Crystal record: Pd2CuSb (P-6m2)

This crystal was built from Au2CuSn (P-6m2; itself made from AuSn by substitution) by replacing Au by Pd, then replacing Sn by Sb.

Method
We optimised the atoms and lattice with plane-wave PBEsol in GPAW, keeping the symmetry. For comparison we relaxed it with the machine-learned potential PET-MAD-S 1.6.

Computing times, on virtual CPUs of a shared server
Method | k-points | One run
PBEsol (GPAW) | 12×12×7 | 2.1 min on 2 CPUs
PET-MAD-S 1.6 | n/a | under 1 s on 1 CPU
One run is the wall time to compute the 4-atom cell from scratch, at fixed geometry with those k-points, plus any analysis of its bands, orbitals and charges, which differs between methods.

A machine-learned potential finds that this structure, once disturbed, distorts and gains at least 147 meV per atom. The density of states is a broadened average over interpolated bands, and can be 20% or more from the value at the Fermi level itself. The Fermi velocity is from interpolated bands, which at times puts it 10 to 20% too low.

Structure
The crystal is hexagonal (P-6m2). Its primitive cell in POSCAR format:
Pd2CuSb
1.0
3.8946 0 0
-1.9473 3.3728 0
0 0 5.4071
Cu Sb Pd
1 1 2
Direct
0.3333 0.6667 0
0.6667 0.3333 0.5
0 0 0.2443
0 0 0.7557

Stability
At 0 K, PET-MAD-S 1.6 finds almost no stiffness against one strain.

Properties
Property | Method and value
Formation energy (eV/atom) | PBEsol gives −0.093, PET-MAD-S 1.6 gives −0.124
Volume per atom (Å³) | PBEsol gives 17.76, PET-MAD-S 1.6 gives 18.06
Density of states at E_F (states/eV per atom) | PBEsol gives 0.47
Mean Fermi velocity (10⁵ m/s) | PBEsol gives 6.5

It has no band gap in PBEsol.